Relaxed structures: Y4HfRh5

Films of Y4HfRh5 with (110) faces were cut to different thicknesses. Each has the bulk's composition, and bare surfaces. The in-plane lattice was held at the bulk's, and all atoms relaxed.

Y4HfRh5 (P4/mmm), relaxed in r2SCAN+D3(BJ):
{"group": "P4/mmm", "cell": {"a": 3.32, "c": 17.311}, "sites": [["Hf", "1a", 0, 0, 0], ["Rh", "1d", 0.5, 0.5, 0.5], ["Rh", "2h", 0.5, 0.5, 0.087], ["Rh", "2h", 0.5, 0.5, 0.2963], ["Y", "2g", 0, 0, 0.1979], ["Y", "2g", 0, 0, 0.3992]]}

The (110) surface of Y4HfRh5 (P4/mmm), 4.7 Å film, relaxed in r2SCAN:
20
Lattice="17.3955 0 0 0 4.7218 0 0 0 15.341" pbc="T T F"
Y 3.405 2.361 6.386
Y 6.926 2.361 6.39
Y 10.47 2.361 6.39
Y 13.99 2.361 6.386
Hf 0 2.361 6.563
Rh 1.53 0 6.745
Rh 15.866 0 6.745
Rh 5.137 0 6.782
Rh 8.698 0 6.796
Rh 12.259 0 6.782
Rh 8.698 2.361 8.545
Rh 1.53 2.361 8.596
Rh 5.137 2.361 8.559
Rh 12.259 2.361 8.559
Rh 15.866 2.361 8.596
Hf 0 0 8.778
Y 3.405 0 8.954
Y 6.926 0 8.951
Y 10.47 0 8.951
Y 13.99 0 8.954

The (110) surface of Y4HfRh5 (P4/mmm), 4.7 Å film, relaxed in PBEsol:
20
Lattice="17.2283 0 0 0 4.6821 0 0 0 15.341" pbc="T T F"
Y 3.373 2.341 6.392
Y 6.862 2.341 6.394
Y 10.367 2.341 6.394
Y 13.856 2.341 6.392
Hf 0 2.341 6.56
Rh 1.531 0 6.757
Rh 5.09 0 6.805
Rh 8.614 0 6.815
Rh 12.138 0 6.805
Rh 15.697 0 6.757
Rh 5.09 2.341 8.536
Rh 8.614 2.341 8.526
Rh 12.138 2.341 8.536
Rh 1.531 2.341 8.584
Rh 15.697 2.341 8.584
Hf 0 0 8.781
Y 3.373 0 8.949
Y 6.862 0 8.947
Y 10.367 0 8.947
Y 13.856 0 8.949

The (110) surface of Y4HfRh5 (P4/mmm), 4.7 Å film, relaxed in r2SCAN+D3(BJ):
20
Lattice="17.301 0 0 0 4.6972 0 0 0 15.341" pbc="T T F"
Y 3.387 2.349 6.378
Y 6.889 2.349 6.382
Y 10.412 2.349 6.382
Y 13.914 2.349 6.378
Hf 0 2.349 6.557
Rh 1.526 0 6.74
Rh 15.775 0 6.74
Rh 5.112 0 6.774
Rh 8.65 0 6.785
Rh 12.189 0 6.774
Rh 1.526 2.349 8.601
Rh 5.112 2.349 8.567
Rh 8.65 2.349 8.556
Rh 12.189 2.349 8.567
Rh 15.775 2.349 8.601
Hf 0 0 8.784
Y 3.387 0 8.963
Y 6.889 0 8.959
Y 10.412 0 8.959
Y 13.914 0 8.963

The (110) surface of Y4HfRh5 (P4/mmm), 7.0 Å film, relaxed in r2SCAN:
30
Lattice="17.3955 0 0 0 4.7218 0 0 0 17.682" pbc="T T F"
Y 3.418 2.361 6.309
Y 6.936 2.361 6.347
Y 10.459 2.361 6.347
Y 13.977 2.361 6.309
Rh 5.152 0 6.623
Rh 8.698 0 6.635
Rh 12.244 0 6.623
Hf 0 2.361 6.646
Rh 1.51 0 6.703
Rh 15.885 0 6.703
Hf 0 0 8.841
Y 3.459 0 8.841
Y 6.939 0 8.841
Y 10.456 0 8.841
Y 13.937 0 8.841
Rh 1.563 2.361 8.841
Rh 5.155 2.361 8.841
Rh 8.698 2.361 8.841
Rh 12.241 2.361 8.841
Rh 15.833 2.361 8.841
Rh 1.51 0 10.979
Rh 8.698 0 11.047
Rh 15.885 0 10.979
Hf 0 2.361 11.036
Rh 5.152 0 11.059
Rh 12.244 0 11.059
Y 6.936 2.361 11.335
Y 10.459 2.361 11.335
Y 3.418 2.361 11.373
Y 13.977 2.361 11.373

The (110) surface of Y4HfRh5 (P4/mmm), 7.0 Å film, relaxed in PBEsol:
30
Lattice="17.2283 0 0 0 4.6821 0 0 0 17.682" pbc="T T F"
Y 3.388 2.341 6.335
Y 13.841 2.341 6.335
Y 6.87 2.341 6.374
Y 10.358 2.341 6.374
Rh 1.508 0 6.715
Rh 5.107 0 6.652
Rh 8.614 0 6.666
Rh 12.121 0 6.652
Rh 15.721 0 6.715
Hf 0 2.341 6.652
Hf 0 0 8.841
Y 3.423 0 8.841
Y 6.87 0 8.841
Y 10.358 0 8.841
Y 13.805 0 8.841
Rh 1.558 2.341 8.841
Rh 5.106 2.341 8.841
Rh 8.614 2.341 8.841
Rh 12.122 2.341 8.841
Rh 15.67 2.341 8.841
Rh 1.508 0 10.967
Rh 5.107 0 11.03
Rh 8.614 0 11.016
Rh 12.121 0 11.03
Rh 15.721 0 10.967
Hf 0 2.341 11.03
Y 3.388 2.341 11.346
Y 6.87 2.341 11.308
Y 10.358 2.341 11.308
Y 13.841 2.341 11.346

The (110) surface of Y4HfRh5 (P4/mmm), 7.0 Å film, relaxed in r2SCAN+D3(BJ):
30
Lattice="17.301 0 0 0 4.6972 0 0 0 17.682" pbc="T T F"
Y 3.398 2.349 6.298
Y 6.898 2.349 6.339
Y 10.403 2.349 6.339
Y 13.903 2.349 6.298
Rh 5.124 0 6.621
Rh 8.65 0 6.632
Rh 12.177 0 6.621
Hf 0 2.349 6.636
Rh 1.509 0 6.7
Rh 15.792 0 6.7
Hf 0 0 8.841
Y 3.441 0 8.841
Y 6.902 0 8.841
Y 10.399 0 8.841
Y 13.86 0 8.841
Rh 1.557 2.349 8.841
Rh 5.128 2.349 8.841
Rh 8.65 2.349 8.841
Rh 12.173 2.349 8.841
Rh 15.744 2.349 8.841
Rh 1.509 0 10.982
Rh 8.65 0 11.05
Rh 15.792 0 10.982
Hf 0 2.349 11.046
Rh 5.124 0 11.061
Rh 12.177 0 11.061
Y 6.898 2.349 11.343
Y 10.403 2.349 11.343
Y 3.398 2.349 11.384
Y 13.903 2.349 11.384

The (110) surface of Y4HfRh5 (P4/mmm), 9.4 Å film, relaxed in r2SCAN:
40
Lattice="17.3955 0 0 0 4.7218 0 0 0 20.023" pbc="T T F"
Y 3.378 2.361 6.28
Y 6.926 2.361 6.299
Y 10.47 2.361 6.299
Y 14.018 2.361 6.28
Rh 5.142 0 6.623
Rh 8.698 0 6.627
Rh 12.253 0 6.623
Rh 1.499 0 6.747
Rh 15.896 0 6.747
Hf 0 2.361 6.674
Rh 5.176 2.361 8.711
Rh 8.698 2.361 8.715
Rh 12.219 2.361 8.711
Y 3.471 0 8.801
Y 6.95 0 8.806
Y 10.445 0 8.806
Y 13.924 0 8.801
Rh 1.561 2.361 8.826
Rh 15.834 2.361 8.826
Hf 0 0 8.889
Hf 0 2.361 11.134
Rh 1.561 0 11.197
Rh 15.834 0 11.197
Y 3.471 2.361 11.221
Y 6.95 2.361 11.217
Y 10.445 2.361 11.217
Y 13.924 2.361 11.221
Rh 5.176 0 11.312
Rh 8.698 0 11.308
Rh 12.219 0 11.312
Hf 0 0 13.349
Rh 1.499 2.361 13.276
Rh 15.896 2.361 13.276
Rh 5.142 2.361 13.4
Rh 8.698 2.361 13.396
Rh 12.253 2.361 13.4
Y 3.378 0 13.743
Y 6.926 0 13.724
Y 10.47 0 13.724
Y 14.018 0 13.743

The (110) surface of Y4HfRh5 (P4/mmm), 9.4 Å film, relaxed in PBEsol:
40
Lattice="17.2283 0 0 0 4.6821 0 0 0 20.023" pbc="T T F"
Y 3.353 2.341 6.32
Y 6.862 2.341 6.338
Y 10.367 2.341 6.338
Y 13.875 2.341 6.32
Rh 5.099 0 6.667
Rh 8.614 0 6.672
Rh 12.13 0 6.667
Hf 0 2.341 6.68
Rh 1.498 0 6.769
Rh 15.73 0 6.769
Rh 5.127 2.341 8.716
Rh 8.614 2.341 8.72
Rh 12.101 2.341 8.716
Y 3.437 0 8.82
Y 6.883 0 8.826
Y 10.346 0 8.826
Y 13.791 0 8.82
Rh 1.555 2.341 8.827
Rh 15.673 2.341 8.827
Hf 0 0 8.898
Hf 0 2.341 11.125
Rh 1.555 0 11.196
Rh 15.673 0 11.196
Y 3.437 2.341 11.203
Y 6.883 2.341 11.197
Y 10.346 2.341 11.197
Y 13.791 2.341 11.203
Rh 5.127 0 11.307
Rh 8.614 0 11.303
Rh 12.101 0 11.307
Hf 0 0 13.343
Rh 1.498 2.341 13.253
Rh 15.73 2.341 13.253
Rh 5.099 2.341 13.356
Rh 8.614 2.341 13.351
Rh 12.13 2.341 13.356
Y 3.353 0 13.703
Y 6.862 0 13.685
Y 10.367 0 13.685
Y 13.875 0 13.703

The (110) surface of Y4HfRh5 (P4/mmm), 9.4 Å film, relaxed in r2SCAN+D3(BJ):
40
Lattice="17.301 0 0 0 4.6972 0 0 0 20.023" pbc="T T F"
Y 3.359 2.349 6.272
Y 6.889 2.349 6.294
Y 10.412 2.349 6.294
Y 13.942 2.349 6.272
Rh 5.115 0 6.625
Rh 8.65 0 6.628
Rh 12.186 0 6.625
Rh 1.498 0 6.747
Rh 15.803 0 6.747
Hf 0 2.349 6.665
Rh 5.149 2.349 8.721
Rh 8.65 2.349 8.725
Rh 12.152 2.349 8.721
Y 3.452 0 8.804
Y 6.912 0 8.809
Y 10.389 0 8.809
Y 13.849 0 8.804
Rh 1.557 2.349 8.83
Rh 15.744 2.349 8.83
Hf 0 0 8.89
Hf 0 2.349 11.133
Rh 1.557 0 11.193
Rh 15.744 0 11.193
Y 3.452 2.349 11.219
Y 6.912 2.349 11.214
Y 10.389 2.349 11.214
Y 13.849 2.349 11.219
Rh 5.149 0 11.302
Rh 8.65 0 11.298
Rh 12.152 0 11.302
Rh 1.498 2.349 13.276
Rh 15.803 2.349 13.276
Hf 0 0 13.358
Rh 5.115 2.349 13.398
Rh 8.65 2.349 13.395
Rh 12.186 2.349 13.398
Y 6.889 0 13.729
Y 10.412 0 13.729
Y 3.359 0 13.751
Y 13.942 0 13.751
